Magnetic moments of Mn6Ni6C (Fd-3m)

The starting structure is that of W6Ni6C (Fd-3m), with W replaced by Mn.

Method
VASP relaxed the atoms and the lattice in PBE, with PBE PAW potentials (C, Mn_pv, Ni_pv), a 520 eV cutoff, Gaussian smearing of 0.1 eV and 4×4×4 k-points along the computed cell's own vectors. The spins are collinear and spin–orbit coupling is left out, so no moment has an orbital part. An atom's moment is the part within a sphere round it, so the atoms' moments needn't add up to the cell's. In a test, such moments on V to Ni lay typically 0.2 to 0.4 μB from measured ordered moments.

Computing times, on virtual CPUs of a shared Intel Xeon server
Method | k-points | Work | Runs | Total CPU time
PBE (VASP) | 4×4×4 | 1 cell of 26 atoms, relaxed | 2 | 58 min
A total includes any relaxation, mostly from another method's geometry, and further runs for band edges, spin states, other properties or references, whose cells and meshes can differ.

The PBE formation energy is against the pure elements, each relaxed by the same method, and has no fitted corrections. In a test on known compounds, such values lay typically 0.05 eV per atom from measured enthalpies, and over 0.18 in one case of ten.

Structure
The crystal is cubic (Fd-3m). Its 26-atom cell in POSCAR format:
Mn6Ni6C
1.0
0 5.3235 5.3235
5.3235 0 5.3235
5.3235 5.3235 0
C Mn Ni
2 12 12
Direct
0.75 0.75 0.75
0.5 0.5 0.5
0.5604 0.5604 0.9396
0.9396 0.5604 0.9396
0.5604 0.9396 0.9396
0.9396 0.9396 0.5604
0.5604 0.9396 0.5604
0.9396 0.5604 0.5604
0.6896 0.6896 0.3104
0.3104 0.6896 0.3104
0.6896 0.3104 0.3104
0.3104 0.3104 0.6896
0.6896 0.3104 0.6896
0.3104 0.6896 0.6896
0.9144 0.9144 0.2567
0.9144 0.2567 0.9144
0.2567 0.9144 0.9144
0.9144 0.9144 0.9144
0.3356 0.3356 0.9933
0.3356 0.9933 0.3356
0.9933 0.3356 0.3356
0.3356 0.3356 0.3356
0.125 0.125 0.625
0.125 0.625 0.125
0.625 0.125 0.125
0.125 0.125 0.125

Spin moments in μB, in the same order of atoms:
PBE: −0.26 −0.26 3.09 3.09 3.09 3.09 3.09 3.09 3.09 3.09 3.09 3.09 3.09 3.09 0.64 0.64 0.64 0.64 0.64 0.64 0.64 0.64 0.56 0.56 0.56 0.56

Results
Property | Method and value
Net spin moment of the 26-atom cell | PBE gives 43.89 μB
Formation energy | PBE gives 0.049 eV/atom
Volume | PBE gives 11.60 Å³ per atom

In PBE the state given has parallel spins, and no gap or one of under 0.1 eV. Its spins started with sizes of 4 μB on Mn and 1.5 μB on Ni. The crystal was relaxed from a start with parallel spins. No other order was tried, so the true one is left open. The relaxation kept the symmetry of the atoms and their starting spins. Any distortions of under 0.02 Å were then averaged out.

As the formation energy is positive, the crystal is unstable against its elements in this method.